Relaxed structures: MgZn3O4

A uniaxial stress strained MgZn3O4 along [0001]. Positive strain is tensile. The atoms and the rest of the lattice relaxed, so that the only stress is the imposed one.

MgZn3O4 (P3m1), +1.5% uniaxial strain along [0001], relaxed in PBEsol (VASP):
{"group": "P3m1", "cell": {"a": 3.236, "c": 10.52}, "sites": [["Mg", "1b", "1/3", "2/3", 0.9982], ["O", "1b", "1/3", "2/3", 0.1874], ["O", "1b", "1/3", "2/3", 0.6903], ["O", "1c", "2/3", "1/3", 0.4396], ["O", "1c", "2/3", "1/3", 0.9407], ["Zn", "1b", "1/3", "2/3", 0.5012], ["Zn", "1c", "2/3", "1/3", 0.2508], ["Zn", "1c", "2/3", "1/3", 0.7523]]}

MgZn3O4 (P3m1), +3% uniaxial strain along [0001], relaxed in PBEsol (VASP):
{"group": "P3m1", "cell": {"a": 3.221, "c": 10.676}, "sites": [["Mg", "1b", "1/3", "2/3", 0.9992], ["O", "1b", "1/3", "2/3", 0.1863], ["O", "1b", "1/3", "2/3", 0.6891], ["O", "1c", "2/3", "1/3", 0.4385], ["O", "1c", "2/3", "1/3", 0.9396], ["Zn", "1b", "1/3", "2/3", 0.5024], ["Zn", "1c", "2/3", "1/3", 0.252], ["Zn", "1c", "2/3", "1/3", 0.7535]]}

MgZn3O4 (P3m1), +4.5% uniaxial strain along [0001], relaxed in PBEsol (VASP):
{"group": "P3m1", "cell": {"a": 3.207, "c": 10.831}, "sites": [["Mg", "1b", "1/3", "2/3", 0], ["O", "1b", "1/3", "2/3", 0.1854], ["O", "1b", "1/3", "2/3", 0.6881], ["O", "1c", "2/3", "1/3", 0.4375], ["O", "1c", "2/3", "1/3", 0.9386], ["Zn", "1b", "1/3", "2/3", 0.5035], ["Zn", "1c", "2/3", "1/3", 0.2531], ["Zn", "1c", "2/3", "1/3", 0.7545]]}

MgZn3O4 (P3m1), +4.5% uniaxial strain along [0001], other dimensions held, relaxed in PBEsol (VASP):
{"group": "P3m1", "cell": {"a": 3.251, "c": 10.831}, "sites": [["Mg", "1b", "1/3", "2/3", 0.9992], ["O", "1b", "1/3", "2/3", 0.1865], ["O", "1b", "1/3", "2/3", 0.6889], ["O", "1c", "2/3", "1/3", 0.4385], ["O", "1c", "2/3", "1/3", 0.9392], ["Zn", "1b", "1/3", "2/3", 0.5026], ["Zn", "1c", "2/3", "1/3", 0.2524], ["Zn", "1c", "2/3", "1/3", 0.7534]]}
